Relaxed structures: In3GaO6

Biaxial strain was applied to In3GaO6 in the (11-20) plane. Positive strain is tensile. The atoms and the rest of the lattice relaxed, so that the only stress is the imposed one.

In3GaO6 (R3), -2.4% biaxial strain in the (11-20) plane, relaxed in PBEsol:
10
Lattice="4.0059 -2.7515 -2.7368 4.0154 -2.7673 2.7667 0.3891 -5.5189 0.0166" pbc="T T T"
O 3.467 -4.617 -2.003
O 6.049 -5.495 -1.173
O 3.5 -7.417 -0.732
In 5.405 -7.065 0.041
In 3.046 -4.025 0.004
Ga 1.246 -1.612 0.001
In 7.219 -9.501 0.056
O 4.863 -3.583 0.993
O 2.195 -5.613 1.088
O 5.062 -6.261 1.958

In3GaO6 (R3), -1.2% biaxial strain in the (11-20) plane, relaxed in PBEsol:
10
Lattice="4.0577 -2.7894 -2.7152 4.0622 -2.7972 2.7299 0.3939 -5.5868 0.0083" pbc="T T T"
O 3.514 -4.685 -1.992
O 6.125 -5.562 -1.164
O 3.545 -7.517 -0.736
In 7.306 -9.602 0.027
In 5.469 -7.163 0.02
In 3.082 -4.059 0.002
Ga 1.259 -1.64 0
O 4.923 -3.626 0.971
O 2.224 -5.681 1.059
O 5.122 -6.332 1.926

In3GaO6 (R3), +1.2% biaxial strain in the (11-20) plane, relaxed in PBEsol:
10
Lattice="4.1606 -2.8647 -2.6709 4.1567 -2.8577 2.6575 0.4035 -5.7225 -0.0078" pbc="T T T"
O 3.608 -4.819 -1.968
O 6.276 -5.695 -1.145
O 3.637 -7.717 -0.743
In 7.481 -9.804 -0.025
In 5.595 -7.359 -0.02
In 3.156 -4.127 -0.002
Ga 1.283 -1.699 0
O 5.042 -3.713 0.928
O 2.283 -5.815 1.005
O 5.242 -6.479 1.864

In3GaO6 (R3), +2.4% biaxial strain in the (11-20) plane, relaxed in PBEsol:
10
Lattice="4.2119 -2.9022 -2.6488 4.204 -2.888 2.6214 0.4083 -5.7904 -0.0158" pbc="T T T"
O 3.656 -4.886 -1.956
O 6.351 -5.76 -1.137
O 3.686 -7.816 -0.748
In 7.568 -9.904 -0.051
In 5.658 -7.456 -0.04
In 3.194 -4.159 -0.005
Ga 1.293 -1.73 0.001
O 5.101 -3.759 0.908
O 2.313 -5.88 0.979
O 5.302 -6.553 1.832

In3GaO6 (R3), +2.4% biaxial strain in the (11-20) plane, other dimensions held, relaxed in PBEsol:
10
Lattice="4.2079 -2.8951 -2.6934 4.2079 -2.8951 2.6934 0.4083 -5.7904 0" pbc="T T T"
O 3.652 -4.879 -1.974
O 6.353 -5.761 -1.146
O 3.683 -7.809 -0.745
In 7.563 -9.911 -0.007
In 5.661 -7.445 -0.008
In 3.186 -4.164 0.006
Ga 1.297 -1.719 0.003
O 5.102 -3.766 0.946
O 2.32 -5.885 1.029
O 5.305 -6.564 1.897
